Relaxed structures: Sc6AlN7

In Sc6AlN7, every Sc atom was replaced by Y or In. Each began in the structure of Sc6AlN7, and the atoms and the lattice relaxed within its symmetry.

Y6AlN7 (I4/mmm), unstable to distortion according to a learned potential, relaxed in PBEsol (VASP):
{"group": "I4/mmm", "cell": {"a": 3.402, "c": 33.085}, "sites": [["Al", "2a", 0, 0, 0], ["N", "2b", 0, 0, 0.5], ["N", "4e", 0, 0, 0.063], ["N", "4e", 0, 0, 0.2129], ["N", "4e", 0, 0, 0.3598], ["Y", "4e", 0, 0, 0.1395], ["Y", "4e", 0, 0, 0.2868], ["Y", "4e", 0, 0, 0.4345]]}

In6AlN7 (I4/mmm), unstable to distortion according to a learned potential, relaxed in PBEsol (VASP):
{"group": "I4/mmm", "cell": {"a": 3.248, "c": 32.008}, "sites": [["Al", "2a", 0, 0, 0], ["In", "4e", 0, 0, 0.1396], ["In", "4e", 0, 0, 0.2866], ["In", "4e", 0, 0, 0.4326], ["N", "2b", 0, 0, 0.5], ["N", "4e", 0, 0, 0.0645], ["N", "4e", 0, 0, 0.2132], ["N", "4e", 0, 0, 0.3598]]}

Y6AlN7 (I4/mmm), held on the lattice of Sc6AlN7, relaxed in r2SCAN (VASP):
{"group": "I4/mmm", "cell": {"a": 3.162, "c": 31.043}, "sites": [["Al", "2a", 0, 0, 0], ["N", "2b", 0, 0, 0.5], ["N", "4e", 0, 0, 0.0631], ["N", "4e", 0, 0, 0.2127], ["N", "4e", 0, 0, 0.3594], ["Y", "4e", 0, 0, 0.1393], ["Y", "4e", 0, 0, 0.2866], ["Y", "4e", 0, 0, 0.4332]]}

Y6AlN7 (I4/mmm), held on the lattice of Sc6AlN7, relaxed in PBEsol (VASP):
{"group": "I4/mmm", "cell": {"a": 3.138, "c": 30.85}, "sites": [["Al", "2a", 0, 0, 0], ["N", "2b", 0, 0, 0.5], ["N", "4e", 0, 0, 0.0635], ["N", "4e", 0, 0, 0.2128], ["N", "4e", 0, 0, 0.3594], ["Y", "4e", 0, 0, 0.1396], ["Y", "4e", 0, 0, 0.2865], ["Y", "4e", 0, 0, 0.4328]]}
